Mn2Co2N (P4/mmm)

The starting structure is that of Fe4N (Pm-3m), with Fe replaced by equal parts of Mn and Co in one ordered arrangement.

Structure relaxed by PBEsol in the program GPAW. Also run on that structure: r2SCAN (VASP) and AM05 (VASP). Relaxed separately: the machine-learned potential PET-OMat-S.

Computing times, on virtual CPUs of a shared server
Method | k-points | One run
PBEsol (GPAW) | 11×11×11 | 2.9 min on 8 CPUs
AM05 (VASP) | 11×11×11 | not given
r2SCAN (VASP) | 11×11×11 | not given
PET-OMat-S | n/a | under 1 s on 1 CPU
One run is the wall time to compute the 5-atom cell from scratch, at fixed geometry with those k-points, plus any analysis of its bands, orbitals and charges, which differs between methods.

The density of states is a broadened average over interpolated bands, and can be 20% or more from the value at the Fermi level itself. The formation energy's elemental references include antiferromagnetic fcc Mn. Bulk Mn2Co2N was computed with parallel spins. At its relaxed geometry under PBEsol, the lower of two antiparallel starts ends about 45 meV per magnetic atom higher, and no other order was tried.

Formation energy (eV/atom): PBEsol gives −0.065, PET-OMat-S gives −0.108
Spin moment per atom (μB): PBEsol gives 1.16, r2SCAN gives 1.91, AM05 gives 1.27
Volume per atom (Å³): PBEsol gives 10.10, PET-OMat-S gives 10.66
Bulk modulus (GPa): PET-OMat-S gives 144
Density of states at E_F (states/eV per atom): PBEsol gives 1.35, r2SCAN gives 0.62, AM05 gives 1.28

It has no band gap in PBEsol, and the states at the Fermi level are mainly Mn d and Co d. In VASP, PBEsol gives a formation energy of −0.123 eV/atom.

At 0 K, PET-OMat-S finds no imaginary vibration in a supercell of 40 atoms.

The crystal is tetragonal (P4/mmm). Its primitive cell in POSCAR format:
Mn2Co2N
1.0
0 -2.6267 2.6267
0 2.6267 2.6267
-3.6579 0 0
N Mn Co
1 2 2
Direct
0.5 0.5 0.5
0 0.5 0.5
0.5 0 0.5
0.5 0.5 0
0 0 0